Tetragonal LaSc4Al2N7 from first principles

LaSc4Al2N7 was built from YSc4Al2N7 (I4mm; itself made from ScN by substitution) by replacing Y by La.

The geometry is from PBE (VASP, 520 eV cutoff) under symmetry constraints. Values from the machine-learned potential PET-MAD-S 1.6 follow a separate relaxation.

Computing times, on virtual CPUs of a shared server
Method | k-points | One run
PBE (VASP) | 7×7×7 | 6 min on 1 CPU
MS2 (VASP) | 7×7×7 | 11 min on 2 CPUs
PET-MAD-S 1.6 | n/a | under 1 s on 1 CPU
One run is the wall time to compute the 14-atom cell from scratch, at fixed geometry with those k-points, plus any analysis of its bands, orbitals and charges, which differs between methods.

A machine-learned potential finds that this structure, once disturbed, distorts and gains at least 7 meV per atom.

Method | Formation energy (eV/atom) | Volume per atom (Å³)
PBE | −1.406 | 11.99
PET-MAD-S 1.6 | −1.674 | 11.71

It has no band gap in PBE.

At 0 K, PET-MAD-S 1.6 finds it unstable, with imaginary vibration at the zone centre (down to 182i cm⁻¹).

data_LaSc4Al2N7
_symmetry_space_group_name_H-M 'I4mm'
_symmetry_Int_Tables_number 107
_cell_length_a 3.199
_cell_length_b 3.199
_cell_length_c 32.824
_cell_angle_alpha 90
_cell_angle_beta 90
_cell_angle_gamma 90
loop_
_atom_site_label
_atom_site_fract_x
_atom_site_fract_y
_atom_site_fract_z
N1 0 0 0.0592
N2 0 0 0.6181
N3 0 0 0.2277
N4 0 0 0.798
N5 0 0 0.3617
N6 0 0 0.9235
N7 0 0 0.4954
Al1 0 0 0.5591
Al2 0 0 0.8633
Sc1 0 0 0.997
Sc2 0 0 0.7326
Sc3 0 0 0.2991
Sc4 0 0 0.4278
La1 0 0 0.1377

La has 5 N at 2.35 to 2.58 Å; Al has 6 N at 1.94 to 2.26 Å.